Relaxed structures: TaWMoSi6

One point defect at a time was put into TaWMoSi6: Si vacancy (next to 1 Mo, 5 Si, 3 Ta and 1 W); Si vacancy (next to 3 Mo, 5 Si, 1 Ta and 1 W). The perfect cell has 27 atoms. Its lattice was held, and the atoms relaxed.

TaWMoSi6 (Fmm2), relaxed in PBEsol (GPAW):
{"group": "Fmm2", "cell": {"a": 4.559, "b": 7.928, "c": 13.668}, "sites": [["Mo", "4a", 0, 0, 0.6677], ["Si", "8c", 0, 0.166, 0.1674], ["Si", "8c", 0, 0.1661, 0.8323], ["Si", "8c", 0, 0.1665, 0.5003], ["Ta", "4a", 0, 0, 0], ["W", "4a", 0, 0, 0.3324]]}

A neutral Si vacancy (next to 1 Mo, 5 Si, 3 Ta and 1 W) in TaWMoSi6 (Fmm2), 27-atom cell, relaxed in r2SCAN (VASP):
26
Lattice="0 3.9562 6.852 0 -3.9562 6.852 6.8565 -3.9562 0" pbc="T T T"
Si 0 -1.328 2.312
Si 4.573 -1.315 2.305
Si 0 1.31 2.283
Si 2.285 -1.322 4.54
W 0 -0.039 4.501
W 2.302 -3.952 4.572
Si 4.632 -2.642 4.586
W 4.554 0.004 4.572
Si 2.225 1.315 4.586
Ta 4.6 -3.93 6.848
Ta 2.256 0.026 6.848
Ta 0 3.949 6.849
Si 4.574 -6.589 6.858
Si 2.297 -5.257 6.861
Si 2.282 -2.633 6.858
Si 0 -1.294 6.853
Si 4.56 -1.301 6.861
Mo 2.309 -3.95 9.141
Si 4.63 -2.644 9.119
Mo 4.547 0.006 9.141
Si 2.227 1.313 9.119
Si 2.283 -1.315 9.157
Mo 0 -0.04 9.211
Si 0 -1.33 11.364
Si 4.571 -1.322 11.392
Si 0 1.315 11.411

A neutral Si vacancy (next to 1 Mo, 5 Si, 3 Ta and 1 W) in TaWMoSi6 (Fmm2), 27-atom cell, relaxed in PBEsol (GPAW):
26
Lattice="0 3.9642 6.8341 0 -3.9642 6.8341 6.8383 -3.9642 0" pbc="T T T"
Si 4.56 -1.32 2.298
Si 0 1.317 2.283
Si 2.28 -1.325 4.529
W 0 -0.039 4.491
Si 0 2.625 4.528
W 2.296 -3.959 4.557
Si 4.614 -2.647 4.57
W 4.542 0.005 4.557
Si 2.224 1.317 4.57
Si 4.559 -6.599 6.841
Si 2.274 -5.273 6.843
Ta 0 -3.959 6.831
Ta 4.586 -3.94 6.83
Si 2.279 -2.635 6.841
Si 0 -1.289 6.838
Si 4.564 -1.309 6.843
Ta 2.252 0.024 6.83
Mo 2.301 -3.957 9.118
Si 4.612 -2.649 9.097
Si 2.278 -1.32 9.132
Mo 4.537 0.007 9.118
Si 2.226 1.315 9.097
Si 0 2.625 9.115
Mo 0 -0.041 9.187
Si 4.559 -1.325 11.363
Si 0 1.32 11.376

A neutral Si vacancy (next to 3 Mo, 5 Si, 1 Ta and 1 W) in TaWMoSi6 (Fmm2), 27-atom cell, relaxed in r2SCAN (VASP):
26
Lattice="0 3.9562 6.852 0 -3.9562 6.852 6.8565 -3.9562 0" pbc="T T T"
Si 2.285 -1.318 0.001
Mo 4.645 -3.996 2.281
Si 0.031 -1.329 2.313
Si 4.54 -1.329 2.313
Si 0 1.326 2.304
Si 2.285 -1.348 4.428
Si 4.525 -2.658 4.494
W 2.285 -3.976 4.633
W 6.851 -3.956 4.589
W 4.576 0 4.589
Ta 0.01 -3.952 6.847
Ta 4.561 -3.952 6.847
Si 2.285 -2.617 6.85
Ta 2.285 -0.011 6.825
Si 6.85 -5.276 6.859
Si 4.577 -1.32 6.859
Si 0.049 1.304 6.924
Si 4.522 1.304 6.924
Mo 6.782 -3.996 9.133
Mo 2.285 -3.854 9.13
Si 4.571 -2.63 9.156
Si 2.285 -1.225 9.169
Si 0.046 1.298 11.346
Si 6.852 -5.277 11.396
Si 2.285 -2.636 11.398
Si 4.576 -1.321 11.396

A neutral Si vacancy (next to 3 Mo, 5 Si, 1 Ta and 1 W) in TaWMoSi6 (Fmm2), 27-atom cell, relaxed in PBEsol (GPAW):
26
Lattice="0 3.9642 6.8341 0 -3.9642 6.8341 6.8383 -3.9642 0" pbc="T T T"
Si 2.279 -1.327 0.03
Mo 4.634 -4.002 2.275
Si 0.058 -1.341 2.303
Si 4.501 -1.341 2.303
Si 2.279 -1.357 4.408
Si 4.518 -2.663 4.488
W 2.279 -3.983 4.623
W 6.834 -3.963 4.574
W 4.563 0.001 4.574
Si 6.832 -5.288 6.841
Ta 0.008 -3.96 6.828
Ta 4.551 -3.96 6.828
Si 2.279 -2.619 6.837
Si 4.565 -1.324 6.841
Ta 2.279 -0.01 6.804
Si 0.043 1.307 6.899
Si 4.516 1.307 6.899
Si 6.836 -6.595 9.129
Mo 6.763 -4.002 9.109
Mo 2.279 -3.86 9.107
Si 4.561 -2.631 9.129
Si 2.279 -1.215 9.143
Si 0.041 1.301 11.322
Si 6.832 -5.289 11.368
Si 2.279 -2.636 11.37
Si 4.565 -1.325 11.368
